Relaxed structures: CaCuBi2

In CaCuBi2, one Bi atom in 16 (8-fold site) was replaced by Sn or Sb. All runs used one cell of 32 atoms, in which the atoms and the lattice relaxed.

CaCuBi2 (P4/nmm), relaxed in r2SCAN:
{"group": "P4/nmm", "origin": 2, "cell": {"a": 4.543, "c": 10.014}, "sites": [["Bi", "2b", 0.25, 0.75, 0.5], ["Bi", "2c", 0.25, 0.25, 0.8499], ["Ca", "2c", 0.25, 0.25, 0.234], ["Cu", "2a", 0.25, 0.75, 0]]}

CaCuBi2 (P4/nmm), relaxed in PBEsol:
{"group": "P4/nmm", "origin": 2, "cell": {"a": 4.517, "c": 9.699}, "sites": [["Bi", "2b", 0.25, 0.75, 0.5], ["Bi", "2c", 0.25, 0.25, 0.843], ["Ca", "2c", 0.25, 0.25, 0.2312], ["Cu", "2a", 0.25, 0.75, 0]]}

CaCuBi2 (P4/nmm), relaxed in HSE06:
{"group": "P4/nmm", "origin": 2, "cell": {"a": 4.546, "c": 10.017}, "sites": [["Bi", "2b", 0.25, 0.75, 0.5], ["Bi", "2c", 0.25, 0.25, 0.8464], ["Ca", "2c", 0.25, 0.25, 0.233], ["Cu", "2a", 0.25, 0.75, 0]]}

CaCuBi2 (P4/nmm), relaxed in HSEsol:
{"group": "P4/nmm", "origin": 2, "cell": {"a": 4.499, "c": 9.844}, "sites": [["Bi", "2b", 0.25, 0.75, 0.5], ["Bi", "2c", 0.25, 0.25, 0.8461], ["Ca", "2c", 0.25, 0.25, 0.2328], ["Cu", "2a", 0.25, 0.75, 0]]}

Sn substituting for Bi (8-fold site) in CaCuBi2 (P4/nmm), 1 in 16, relaxed in r2SCAN:
{"group": "I-4m2", "cell": {"a": 9.065, "c": 20.005}, "sites": [["Bi", "2b", 0, 0, 0.5], ["Bi", "4f", 0, 0.5, 0.0008], ["Bi", "8g", 0.2456, 0.2456, 0], ["Bi", "8i", 0, 0.2494, 0.3252], ["Bi", "8i", 0, 0.2494, 0.8263], ["Ca", "8i", 0, 0.2495, 0.6316], ["Ca", "8i", 0, 0.2531, 0.1336], ["Cu", "2c", 0, 0.5, 0.25], ["Cu", "2d", 0, 0.5, 0.75], ["Cu", "4e", 0, 0, 0.2495], ["Cu", "8h", 0.2488, 0.2512, 0.75], ["Sn", "2a", 0, 0, 0]]}

Sn substituting for Bi (8-fold site) in CaCuBi2 (P4/nmm), 1 in 16, relaxed in PBEsol:
{"group": "I-4m2", "cell": {"a": 9.014, "c": 19.37}, "sites": [["Bi", "2b", 0, 0, 0.5], ["Bi", "4f", 0, 0.5, 0.0004], ["Bi", "8g", 0.2463, 0.2463, 0], ["Bi", "8i", 0, 0.2491, 0.8297], ["Bi", "8i", 0, 0.2497, 0.3287], ["Ca", "8i", 0, 0.2497, 0.6335], ["Ca", "8i", 0, 0.2522, 0.1348], ["Cu", "2c", 0, 0.5, 0.25], ["Cu", "2d", 0, 0.5, 0.75], ["Cu", "4e", 0, 0, 0.2499], ["Cu", "8h", 0.249, 0.251, 0.75], ["Sn", "2a", 0, 0, 0]]}

Sn substituting for Bi (8-fold site) in CaCuBi2 (P4/nmm), 1 in 16, relaxed in HSE06:
{"group": "I-4m2", "cell": {"a": 9.076, "c": 20.012}, "sites": [["Bi", "2b", 0, 0, 0.5], ["Bi", "4f", 0, 0.5, 0.0014], ["Bi", "8g", 0.2458, 0.2458, 0], ["Bi", "8i", 0, 0.2491, 0.327], ["Bi", "8i", 0, 0.2492, 0.828], ["Ca", "8i", 0, 0.2498, 0.6321], ["Ca", "8i", 0, 0.2542, 0.1344], ["Cu", "2c", 0, 0.5, 0.25], ["Cu", "2d", 0, 0.5, 0.75], ["Cu", "4e", 0, 0, 0.2495], ["Cu", "8h", 0.2489, 0.2511, 0.75], ["Sn", "2a", 0, 0, 0]]}

Sb substituting for Bi (8-fold site) in CaCuBi2 (P4/nmm), 1 in 16, relaxed in r2SCAN:
{"group": "I-4m2", "cell": {"a": 9.063, "c": 20.023}, "sites": [["Bi", "2b", 0, 0, 0.5], ["Bi", "4f", 0, 0.5, 0.5], ["Bi", "8g", 0.2476, 0.2476, 0], ["Bi", "8i", 0, 0.25, 0.8246], ["Bi", "8i", 0, 0.2508, 0.3259], ["Ca", "8i", 0, 0.2465, 0.1316], ["Ca", "8i", 0, 0.2503, 0.6328], ["Cu", "2c", 0, 0.5, 0.25], ["Cu", "2d", 0, 0.5, 0.75], ["Cu", "4e", 0, 0, 0.2507], ["Cu", "8h", 0.2485, 0.2515, 0.25], ["Sb", "2a", 0, 0, 0]]}

Sb substituting for Bi (8-fold site) in CaCuBi2 (P4/nmm), 1 in 16, relaxed in PBEsol:
{"group": "I-4m2", "cell": {"a": 9.013, "c": 19.387}, "sites": [["Bi", "2b", 0, 0, 0.5], ["Bi", "4f", 0, 0.5, 0], ["Bi", "8g", 0.2474, 0.2474, 0], ["Bi", "8i", 0, 0.2501, 0.828], ["Bi", "8i", 0, 0.2507, 0.3293], ["Ca", "8i", 0, 0.2467, 0.1332], ["Ca", "8i", 0, 0.2502, 0.6342], ["Cu", "2c", 0, 0.5, 0.25], ["Cu", "2d", 0, 0.5, 0.75], ["Cu", "4e", 0, 0, 0.2506], ["Cu", "8h", 0.2487, 0.2513, 0.25], ["Sb", "2a", 0, 0, 0]]}

Sb substituting for Bi (8-fold site) in CaCuBi2 (P4/nmm), 1 in 16, relaxed in HSE06:
{"group": "I-4m2", "cell": {"a": 9.072, "c": 20.017}, "sites": [["Bi", "2b", 0, 0, 0.5], ["Bi", "4f", 0, 0.5, 0.5], ["Bi", "8g", 0.2474, 0.2474, 0], ["Bi", "8i", 0, 0.2504, 0.8266], ["Bi", "8i", 0, 0.2508, 0.3272], ["Ca", "8i", 0, 0.2466, 0.1322], ["Ca", "8i", 0, 0.2498, 0.6333], ["Cu", "2c", 0, 0.5, 0.25], ["Cu", "2d", 0, 0.5, 0.75], ["Cu", "4e", 0, 0, 0.2502], ["Cu", "8h", 0.2493, 0.2507, 0.25], ["Sb", "2a", 0, 0, 0]]}

Sb substituting for Bi (8-fold site) in CaCuBi2 (P4/nmm), 1 in 16, relaxed in HSEsol:
{"group": "I-4m2", "cell": {"a": 8.978, "c": 19.662}, "sites": [["Bi", "2b", 0, 0, 0.5], ["Bi", "4f", 0, 0.5, 0.0001], ["Bi", "8g", 0.2475, 0.2475, 0], ["Bi", "8i", 0, 0.2502, 0.8266], ["Bi", "8i", 0, 0.2507, 0.3276], ["Ca", "8i", 0, 0.2467, 0.1323], ["Ca", "8i", 0, 0.2501, 0.6334], ["Cu", "2c", 0, 0.5, 0.25], ["Cu", "2d", 0, 0.5, 0.75], ["Cu", "4e", 0, 0, 0.2504], ["Cu", "8h", 0.249, 0.251, 0.25], ["Sb", "2a", 0, 0, 0]]}
